Relaxed structures: Ni2GeO4

In Ni2GeO4, one Ge atom in 4 was replaced by Fe or Zn. All runs used one cell of 28 atoms, in which the atoms and the lattice relaxed.

Ni2GeO4 (started in Fd-3m), spin-polarized, relaxed in BEEF-vdW (VASP):
{"group": "I4_1/amd", "origin": 2, "cell": {"a": 5.905, "c": 8.356}, "sites": [["Ge", "4a", 0, 0.25, 0.875], ["Ni", "8d", 0, 0, 0.5], ["O", "16h", 0, 0.0007, 0.2504]]}

Fe substituting for Ge in Ni2GeO4 (Fd-3m), 1 in 4, spin-polarized, relaxed in r2SCAN (our DFT code):
{"group": "P-4m2", "cell": {"a": 5.804, "c": 8.269}, "sites": [["Fe", "1a", 0, 0, 0], ["Ge", "1c", 0.5, 0.5, 0.5], ["Ge", "2g", 0, 0.5, 0.7509], ["Ni", "4j", 0, 0.2509, 0.3756], ["Ni", "4k", 0.2479, 0.5, 0.1267], ["O", "4j", 0, 0.2503, 0.6252], ["O", "4j", 0, 0.263, 0.1329], ["O", "4k", 0.2502, 0.5, 0.3763], ["O", "4k", 0.2525, 0.5, 0.8757]]}

Fe substituting for Ge in Ni2GeO4 (Fd-3m), 1 in 4, spin-polarized, relaxed in PBEsol (our DFT code):
{"group": "P-4m2", "cell": {"a": 5.784, "c": 8.239}, "sites": [["Fe", "1a", 0, 0, 0], ["Ge", "1c", 0.5, 0.5, 0.5], ["Ge", "2g", 0, 0.5, 0.7514], ["Ni", "4j", 0, 0.2505, 0.3748], ["Ni", "4k", 0.2465, 0.5, 0.1263], ["O", "4j", 0, 0.2475, 0.6232], ["O", "4j", 0, 0.2645, 0.1342], ["O", "4k", 0.247, 0.5, 0.375], ["O", "4k", 0.2562, 0.5, 0.8773]]}

Fe substituting for Ge in Ni2GeO4 (Fd-3m), 1 in 4, spin-polarized, relaxed in BEEF-vdW (VASP):
{"group": "P-4m2", "cell": {"a": 5.884, "c": 8.327}, "sites": [["Fe", "1a", 0, 0, 0], ["Ge", "1c", 0.5, 0.5, 0.5], ["Ge", "2g", 0, 0.5, 0.7513], ["Ni", "4j", 0, 0.2492, 0.3728], ["Ni", "4k", 0.246, 0.5, 0.1243], ["O", "4j", 0, 0.2493, 0.6245], ["O", "4j", 0, 0.2521, 0.1258], ["O", "4k", 0.2488, 0.5, 0.3744], ["O", "4k", 0.2524, 0.5, 0.876]]}

Zn substituting for Ge in Ni2GeO4 (Fd-3m), 1 in 4, spin-polarized, relaxed in r2SCAN (our DFT code):
{"group": "P-4m2", "cell": {"a": 5.776, "c": 8.32}, "sites": [["Ge", "1c", 0.5, 0.5, 0.5], ["Ge", "2g", 0, 0.5, 0.7518], ["Ni", "4j", 0, 0.2513, 0.3753], ["Ni", "4k", 0.2471, 0.5, 0.1283], ["O", "4j", 0, 0.2506, 0.6264], ["O", "4j", 0, 0.2753, 0.1381], ["O", "4k", 0.2507, 0.5, 0.3768], ["O", "4k", 0.256, 0.5, 0.8762], ["Zn", "1a", 0, 0, 0]]}

Zn substituting for Ge in Ni2GeO4 (Fd-3m), 1 in 4, spin-polarized, relaxed in PBEsol (our DFT code):
{"group": "P-4m2", "cell": {"a": 5.761, "c": 8.284}, "sites": [["Ge", "1c", 0.5, 0.5, 0.5], ["Ge", "2g", 0, 0.5, 0.7522], ["Ni", "4j", 0, 0.2506, 0.3745], ["Ni", "4k", 0.2462, 0.5, 0.1274], ["O", "4j", 0, 0.2476, 0.6241], ["O", "4j", 0, 0.2751, 0.1398], ["O", "4k", 0.2473, 0.5, 0.3758], ["O", "4k", 0.2588, 0.5, 0.8779], ["Zn", "1a", 0, 0, 0]]}

Zn substituting for Ge in Ni2GeO4 (Fd-3m), 1 in 4, spin-polarized, relaxed in BEEF-vdW (VASP):
{"group": "P-4m2", "cell": {"a": 5.871, "c": 8.461}, "sites": [["Ge", "1c", 0.5, 0.5, 0.5], ["Ge", "2g", 0, 0.5, 0.7515], ["Ni", "4j", 0, 0.2512, 0.3749], ["Ni", "4k", 0.2464, 0.5, 0.128], ["O", "4j", 0, 0.2498, 0.626], ["O", "4j", 0, 0.2755, 0.1398], ["O", "4k", 0.25, 0.5, 0.3772], ["O", "4k", 0.2558, 0.5, 0.8765], ["Zn", "1a", 0, 0, 0]]}
